Relaxed structures: Nb2AsP

In Nb2AsP, one Nb atom in 12 (site 1 of 4) was replaced by Ti or Mo. All runs used one cell of 24 atoms, in which the atoms and the lattice relaxed.

Ti substituting for Nb (site 1 of 4) in Nb2AsP (P1), 1 in 12, relaxed in r2SCAN (VASP):
24
Lattice="1.9033 -3.3871 -6.5157 -6.0539 5.0845 0.0011 6.0533 5.0838 -0.0049" pbc="T T T"
Nb -1.351 0 -5.738
Nb 4.7 1.698 -5.72
Nb -1.348 3.395 -5.735
Nb 1.366 -1.69 -4.829
Nb 1.371 1.696 -4.83
Nb 1.364 5.082 -4.828
As 3.284 0.004 -4.337
As -2.773 1.693 -4.341
As 3.283 3.393 -4.346
P -0.017 0.003 -3.529
P -0.014 3.399 -3.526
P -0.007 6.771 -3.526
Nb 3.736 1.706 -2.414
Nb -2.317 3.381 -2.411
Nb 3.74 5.085 -2.423
Nb 0.531 1.691 -1.682
Ti 0.53 5.086 -1.695
Nb 0.532 8.478 -1.687
P 2.337 3.393 -1.093
P -3.691 5.085 -1.09
P 2.336 6.776 -1.096
As -0.866 3.402 -0.27
As 5.167 5.083 -0.271
As -0.868 6.764 -0.272

Ti substituting for Nb (site 1 of 4) in Nb2AsP (P1), 1 in 12, relaxed in PBEsol (VASP):
24
Lattice="1.8975 -3.3752 -6.4973 -5.9467 5.0648 0.028 5.945 5.0627 -0.0294" pbc="T T T"
Nb -1.307 -0.004 -5.71
Nb 4.636 1.69 -5.72
Nb -1.306 3.381 -5.706
Nb 1.354 -1.686 -4.815
Nb 1.358 1.689 -4.811
Nb 1.354 5.06 -4.816
As 3.252 0.002 -4.33
As -2.696 1.686 -4.31
As 3.249 3.378 -4.336
P -0.001 0.001 -3.514
P 0.004 3.389 -3.506
P 0.008 6.738 -3.507
Nb 3.676 1.699 -2.418
Nb -2.271 3.367 -2.39
Nb 3.677 5.064 -2.427
Nb 0.523 1.684 -1.683
Ti 0.519 5.065 -1.696
Nb 0.524 8.444 -1.684
P 2.3 3.383 -1.099
P -3.616 5.065 -1.068
P 2.299 6.743 -1.101
As -0.838 3.393 -0.263
As 5.086 5.064 -0.287
As -0.839 6.731 -0.264

Mo substituting for Nb (site 1 of 4) in Nb2AsP (P1), 1 in 12, relaxed in r2SCAN (VASP):
24
Lattice="1.9085 -3.3831 -6.5246 -6.0179 5.0737 0.0189 6.0191 5.0752 -0.0185" pbc="T T T"
Nb 4.681 1.683 -5.762
Nb -1.334 -0.001 -5.74
Nb -1.334 3.389 -5.734
Nb 1.37 -1.695 -4.832
Nb 1.366 1.701 -4.817
Nb 1.379 5.069 -4.843
As 3.271 0.001 -4.348
As -2.735 1.693 -4.338
As 3.285 3.38 -4.35
P -0.006 0.003 -3.531
P 0 3.407 -3.51
P 0.005 6.739 -3.51
Nb 3.725 1.69 -2.422
Nb -2.293 3.381 -2.406
Nb 3.715 5.076 -2.419
Nb 0.518 1.701 -1.685
Mo 0.536 5.076 -1.688
Nb 0.521 8.447 -1.692
P 2.34 3.399 -1.106
P -3.681 5.075 -1.08
P 2.341 6.749 -1.103
As -0.859 3.408 -0.27
As 5.149 5.072 -0.28
As -0.859 6.747 -0.272

Mo substituting for Nb (site 1 of 4) in Nb2AsP (P1), 1 in 12, relaxed in PBEsol (VASP):
24
Lattice="1.8991 -3.3626 -6.4926 -5.9444 5.0431 0.0316 5.9457 5.0446 -0.0312" pbc="T T T"
Nb -1.309 -0.001 -5.709
Nb 4.632 1.673 -5.741
Nb -1.309 3.369 -5.703
Nb 1.359 -1.684 -4.808
Nb 1.356 1.69 -4.791
Nb 1.37 5.038 -4.817
As 3.245 0 -4.328
As -2.686 1.684 -4.305
As 3.261 3.359 -4.33
P 0 0.002 -3.512
P 0.006 3.387 -3.493
P 0.012 6.7 -3.494
Nb 3.683 1.678 -2.415
Nb -2.262 3.362 -2.386
Nb 3.672 5.046 -2.413
Nb 0.511 1.69 -1.681
Mo 0.529 5.046 -1.684
Nb 0.514 8.397 -1.687
P 2.316 3.377 -1.106
P -3.632 5.045 -1.065
P 2.317 6.71 -1.102
As -0.841 3.387 -0.263
As 5.093 5.041 -0.287
As -0.841 6.706 -0.265
